Relaxed structures from a DFT study of InGaZnO4 (R3m) with W on 11.1% of the In sites (1.4×10²¹ cm⁻³); crystal with Ga and Zn in separate layers, periodic array of neutral dopants, at the undoped r2SCAN lattice

They can include metastable forms, forms that only their symmetry keeps from distorting, and reference structures, such as a clean host or a free molecule. Many lattices were held, and may come from another functional.

A doped cell (9 Ga, 8 In, 36 O, 1 W and 9 Zn atoms), relaxed in r2SCAN on the undoped crystal's lattice:
63
Lattice="-4.966 8.6013 0 9.932 0 0 4.966 -0.9557 -8.5883" pbc="T T T"
Zn 1.655 4.794 -8.583
O 11.587 0.978 -8.051
O 4.938 6.689 -8.077
O 8.305 6.689 -8.077
O 4.963 0.935 -8.031
O 8.279 0.935 -8.031
O 3.315 3.825 -8.04
O 6.621 3.827 -8.032
O 9.928 3.825 -8.04
O 1.655 6.707 -8.01
O 6.621 7.641 -6.199
Ga 4.96 0.946 -6.056
Ga 8.282 0.946 -6.056
Ga 11.587 0.943 -6.086
O 6.621 1.905 -6.07
Ga 3.309 3.828 -6.068
Ga 6.621 3.826 -6.058
Ga 9.933 3.828 -6.068
O 1.655 4.777 -6.1
Ga 1.655 6.684 -6.055
Ga 4.98 6.697 -6.101
Ga 8.263 6.697 -6.101
O 3.299 1.906 -6.04
O 9.943 1.906 -6.04
O 4.965 4.802 -6.044
O 8.277 4.802 -6.044
O -0.021 7.628 -6.017
O 3.332 7.628 -6.017
O 1.655 0.81 -4.079
O 4.957 0.945 -4.086
O 8.286 0.945 -4.086
O 0.01 3.838 -4.114
O 3.301 3.838 -4.114
O 6.621 3.823 -4.095
O 1.655 6.676 -4.107
O 5.126 6.763 -4.067
O 8.116 6.763 -4.067
In 3.312 1.933 -3.059
In 9.93 1.933 -3.059
In 0.013 7.644 -3.054
In 3.298 7.644 -3.054
In 6.621 1.908 -3.015
In 1.655 4.779 -3.02
In 4.965 4.765 -3.044
In 8.278 4.765 -3.044
W 6.621 7.648 -3.017
O 3.17 -0.066 -2.023
O 10.072 -0.066 -2.023
O 6.621 -0.006 -1.973
O 1.655 2.849 -1.982
O 4.959 2.865 -1.975
O 8.284 2.865 -1.975
O -0.023 5.754 -2.002
O 3.334 5.754 -2.002
O 6.621 5.861 -1.998
Zn 6.621 0.007 -0.003
Zn -1.649 2.869 -0.01
Zn 1.655 2.862 -0.001
Zn 4.96 2.869 -0.01
Zn 0 5.731 -0.028
Zn 3.311 5.731 -0.028
Zn -4.947 8.595 -0.023
Zn -1.674 8.595 -0.023

A doped cell (9 Ga, 8 In, 36 O, 1 W and 9 Zn atoms, net moment 2.4 μB), relaxed in r2SCAN on the undoped crystal's lattice:
63
Lattice="-4.966 8.6013 0 9.932 0 0 4.966 -0.9557 -8.5883" pbc="T T T"
O 4.948 6.693 -8.057
O 8.294 6.693 -8.056
O 4.964 0.937 -8.035
O 8.278 0.937 -8.035
O 11.587 0.971 -8.041
O 3.313 3.826 -8.04
O 6.621 3.826 -8.033
O 9.929 3.826 -8.04
O 1.655 6.698 -8.022
Ga 4.963 0.948 -6.06
Ga 8.279 0.948 -6.06
Ga 11.587 0.954 -6.068
O 3.308 1.911 -6.059
O 6.621 1.906 -6.08
O 9.935 1.911 -6.059
Ga 3.31 3.828 -6.068
Ga 6.622 3.824 -6.059
Ga 9.932 3.828 -6.068
O 1.655 4.778 -6.091
O 4.967 4.795 -6.059
O 8.276 4.795 -6.058
Ga 1.655 6.686 -6.06
Ga 4.977 6.696 -6.079
Ga 8.265 6.696 -6.077
O 6.621 7.649 -6.149
O -0.014 7.633 -6.035
O 3.325 7.633 -6.034
O 1.655 0.886 -4.085
O 4.962 0.948 -4.097
O 8.281 0.949 -4.097
O 0.005 3.834 -4.112
O 3.306 3.834 -4.113
O 6.621 3.812 -4.103
O -1.764 6.723 -4.077
O 1.655 6.682 -4.108
O 5.075 6.723 -4.077
In 3.309 1.926 -3.055
In 9.933 1.927 -3.054
In 3.308 7.644 -3.052
In 6.621 1.905 -3.025
In 1.655 4.782 -3.028
In 4.967 4.768 -3.039
In 8.275 4.768 -3.039
In 0.003 7.645 -3.049
W 6.621 7.647 -3.028
O 3.213 -0.029 -2.02
O 6.622 -0.006 -1.976
O 10.029 -0.029 -2.02
O 1.655 2.867 -1.981
O 4.96 2.861 -1.977
O 8.282 2.861 -1.977
O -0.013 5.748 -1.992
O 3.323 5.748 -1.993
O 6.621 5.792 -2.005
Zn 6.622 0.007 -0.003
Zn -1.651 2.867 -0.008
Zn 1.655 2.863 -0.005
Zn 4.962 2.867 -0.008
Zn 0.001 5.736 -0.019
Zn 3.31 5.737 -0.02
Zn 6.621 5.743 -0.014
Zn -1.668 8.594 -0.03
Zn 4.977 8.593 -0.03
